TaWGe4 (P4/mmm)

The starting structure is that of WMoSi4 (P4/mmm), with Mo replaced by Ta and Si replaced by Ge.

Structure relaxed by PBE in the program VASP. Relaxed separately: the machine-learned potential PET-OMat-S.

Computing times, on virtual CPUs of a shared server
Method | k-points | One run
PBE (VASP) | 10×10×4 | not given
rSCAN (GPAW) | 10×10×4 | 3.2 min on 4 CPUs
PET-OMat-S | n/a | under 1 s on 1 CPU
One run is the wall time to compute the 6-atom cell from scratch, at fixed geometry with those k-points, plus any analysis of its bands, orbitals and charges, which differs between methods.

The plasma energy is the unscreened one, from the bands' slopes on the Fermi surface, which was sampled on a fine grid of its own, and not on the k-mesh. It is not the plasmon's energy, which is shifted by transitions between bands. Among metals that have been measured, Drude fits to optical data mostly come within 10% of such values for simple and noble metals. They are up to about 40% lower for transition metals and their compounds, and lower still for strongly correlated ones. The mean over directions is a root mean square, and can be far from the value in any one direction: here the values in the basal plane and along c differ by a factor of up to 1.6. Spin-orbit coupling can matter with Ta and W: in tests on metals with 5d elements, it lowered the plasma energy by 5% typically and 17% at most. The product ρλ of resistivity and mean free path follows from the Fermi surface alone, which was sampled on a fine grid of its own, and not on the k-mesh. It assumes one mean free path λ for all electrons, and gives neither ρ nor λ by itself. The smaller it is, the less resistivity a thin film's or wire's surfaces add. As a guide to real films it is rough: among metals that have been measured, fits to resistivity against thickness match it for some, and are larger for most, at times tenfold. The mean over directions is a harmonic one, and can be far from the value in any one direction: here the values in the basal plane and along c differ by a factor of up to 2.6. Spin-orbit coupling can matter with Ta and W: in tests on W and Pt, it raised ρλ by 10 to 25%.

The crystal is tetragonal (P4/mmm). Its primitive cell in POSCAR format:
TaWGe4
1.0
3.3722 0 0
0 3.3722 0
0 0 8.4115
Ge Ta W
4 1 1
Direct
0.5 0.5 0.1656
0 0 0.6606
0 0 0.3394
0.5 0.5 0.8344
0 0 0
0.5 0.5 0.5

At 0 K, PET-OMat-S finds no imaginary vibration in a supercell of 24 atoms.

Property | PBE | PET-OMat-S
Formation energy (eV/atom) | −0.050 | −0.057
Volume per atom (Å³) | 15.94 | 15.96
Drude plasma energy (mean over directions), in eV | 3.98 | n/a
Resistivity times mean free path, ρλ (mean over directions), in 10⁻¹⁶ Ω m² | 19.4 | n/a

It has no band gap in PBE, and the states at the Fermi level are mainly W d and Ta d.